Computed properties of Co5Ru4Ni (P3m1)

This crystal was built from Co5Pd4Ni (P3m1; itself made from Co by substitution) by replacing Pd by Ru.

Method
VASP relaxed the cell in PBEsol, with PBE PAW potentials (Co, Ni, Ru_pv), a 450 eV cutoff, Gaussian smearing of 0.1 eV. That geometry also served for MS-B86bl (VASP). A copy was also relaxed with the machine-learned potential MACE-MPA-0.

Computing times, on virtual CPUs of a shared Intel Xeon server
Method | k-points | One run
PBEsol (VASP) | 14×14×2 | not given
MS-B86bl (VASP) | 14×14×2 | not given
r2SCAN (Quantum ESPRESSO) | 14×14×2 | 9.6 min on 16 CPUs
MACE-MPA-0 | n/a | under 1 s on 1 CPU
PBEsol+DMFT (w2dynamics) | 20×20×2 | not given
One run is the wall time to compute the 10-atom cell from scratch, at fixed geometry with those k-points, plus any analysis of its bands, orbitals and charges, which differs between methods. DMFT's k-points and times are for primitive cells, which can have fewer atoms, and one run covers its bands and all the iterations of its loop.

MS-B86bl is a meta-GGA “made simple”, meant for molecules on metals. The spins were started parallel, and another order may lie lower.

Properties
Formation energy (eV/atom): PBEsol gives 0.131, MACE-MPA-0 gives 0.128
Spin moment per atom (μB): PBEsol gives 0.64, MS-B86bl gives 0.80
Volume per atom (Å³): PBEsol gives 11.67, MACE-MPA-0 gives 12.29
Bulk modulus (GPa): MACE-MPA-0 gives 219

It has no band gap in PBEsol, and the states at the Fermi level are mainly Co d and Ru d. In Quantum ESPRESSO, PBEsol gives a spin moment per atom of 0.71 μB. Dynamical mean-field theory (PBEsol+DMFT in w2dynamics; U = 7.3 eV and J = 0.88 eV on Co d; U = 8.5 eV and J = 0.93 eV on Ni d; U = 4.7 eV and J = 0.62 eV on Ru d) describes the paramagnet at 600 K. Such results depend on U and J. The paramagnet is a Fermi liquid. It has a mass enhancement of 1.8 and no large unscreened d moment.

Stability
At 0 K, MACE-MPA-0 finds no imaginary vibration at the zone centre. In PBEsol it is unstable against its elements.

Structure
The crystal is trigonal (P3m1). Its primitive cell in POSCAR format:
Co5Ru4Ni
1.0
2.247 1.2973 0
-2.247 1.2973 0
0 0 20.018
Co Ni Ru
5 1 4
Direct
0.3333 0.6667 0.0563
0.6667 0.3333 0.1514
0.6667 0.3333 0.3526
0.6667 0.3333 0.5449
0.6667 0.3333 0.7459
0.3333 0.6667 0.4488
0.3333 0.6667 0.2522
0.3333 0.6667 0.6453
0.3333 0.6667 0.8481
0.6667 0.3333 0.9545